Monoclinic ThSe2S from first principles

ThSe2S was derived from ThSe3 (P21/m) by replacing 33.3% of the Se by S in an ordered pattern.

The geometry is from r2SCAN+D3(BJ) (our DFT code, 500 eV cutoff) under symmetry constraints. Single-point runs followed with mBJ (VASP). Values from rVV10 (our DFT code) follow a separate relaxation.

Computing times, on virtual CPUs of a shared Intel Xeon (Granite Rapids) server
Method | k-points | One run
r2SCAN+D3(BJ) (our DFT code) | 4×6×3 | 2.9 min on 1 CPU
rVV10 (our DFT code) | 4×6×3 | 2.3 min on 1 CPU
mBJ (VASP) | 4×6×3 | not given
One run is the wall time to compute the 8-atom cell from scratch, at fixed geometry with those k-points, plus any analysis of its bands, orbitals and charges, which differs between methods.

Spin-orbit coupling is left out of the properties listed below, though the crystal holds Th. The formation energy's elemental references include the S8 molecule.

The crystal is monoclinic (Pm). Its primitive cell in POSCAR format:
ThSe2S
1.0
5.6278 0 -0.0177
0 4.2034 0
-1.188 0 9.497
S Se Th
2 4 2
Direct
0.7586 0.75 0.5528
0.8721 0.75 0.1776
0.234 0.25 0.4375
0.4722 0.75 0.1572
0.5417 0.25 0.8295
0.1254 0.25 0.8458
0.2806 0.75 0.6558
0.7153 0.25 0.3438

Band gap (eV): r2SCAN+D3(BJ) gives 1.47, mBJ gives 1.70, rVV10 gives 0.97
Formation energy (eV/atom): r2SCAN+D3(BJ) gives −1.669, rVV10 gives −1.455
Volume per atom (Å³): r2SCAN+D3(BJ) gives 28.07, rVV10 gives 28.62
Bulk modulus (GPa): r2SCAN+D3(BJ) gives 31, rVV10 gives 33
Harmonic-mean electron mass (m_e): rVV10 gives 0.402

In r2SCAN+D3(BJ) the gap is indirect; the valence edge is mainly Se p; the conduction edge is mainly Se p. The machine-learned potential MACE-MPA-0+D3(BJ) has no result, as it relaxes the crystal to another structure.

At 0 K, rVV10 finds no imaginary vibration at the zone centre. Its r2SCAN+D3(BJ) energy of mixing from ThSe3 and ThS3 in the P21/m structure is +3 meV/atom.